Crystal record: Be3ZnS2Se2 (R3m)

The starting structure is that of Be3ZnS4 (R3m), with 1/2 of the S replaced by Se in one ordered arrangement.

PBEsol: plane-wave DFT (Quantum ESPRESSO), gave the structure
HSE06: hybrid DFT (VASP), at the PBEsol geometry
PBE+U: plane-wave DFT (VASP; U = 5 eV on Zn d), at the PBEsol geometry
PET-OMat-S: machine-learned potential, relaxed for itself

Computing times, on virtual CPUs of a shared server
Method | k-points | One run
PBEsol (Quantum ESPRESSO) | 7×7×7 | 1.8 min on 4 CPUs
PBE+U (VASP) | 7×7×7 | not given
HSE06 (VASP) | 4×4×4 | not given
PET-OMat-S | n/a | under 1 s on 1 CPU
One run is the wall time to compute the 8-atom cell from scratch, at fixed geometry with those k-points, plus any analysis of its bands, orbitals and charges, which differs between methods.

The formation energy's elemental references include the S8 molecule.

The crystal is trigonal (R3m). Its primitive cell in fractional coordinates:
a, b, c = 3.612, 3.612, 12.077 Å; α, β, γ = 90°, 98.6°, 120°
Be 0.4861 0.243 0.7291
Be 0.9997 0.4999 0.4996
Be 0.5139 0.757 0.2709
S 0.3692 0.1846 0.5538
S 0.8825 0.4413 0.3238
Zn 0.9965 0.9982 0.9947
Se 0.8619 0.9309 0.7928
Se 0.3902 0.6951 0.0853

Zn has 4 Se at 2.35 to 2.40 Å.

Property | Method and value
Band gap (eV) | PBEsol gives 1.60, HSE06 gives 2.63, PBE+U gives 1.84
Formation energy (eV/atom) | PBEsol gives −0.849, PET-OMat-S gives −0.839
Volume per atom (Å³) | PBEsol gives 16.80, PET-OMat-S gives 17.34
Bulk modulus (GPa) | PET-OMat-S gives 74
Harmonic-mean electron mass (m_e) | PBE+U gives 0.383
Harmonic-mean hole mass (m_e) | PBE+U gives 0.45
Shear modulus (GPa) | PET-OMat-S gives 49
Debye temperature from elasticity (K) | PET-OMat-S gives 458
Highest TO phonon at Γ (cm⁻¹) | PET-OMat-S gives 593

In PBEsol the gap is indirect; the valence edge is mainly Se p.

At 0 K, PBEsol in the program VASP finds no imaginary vibration at the zone centre.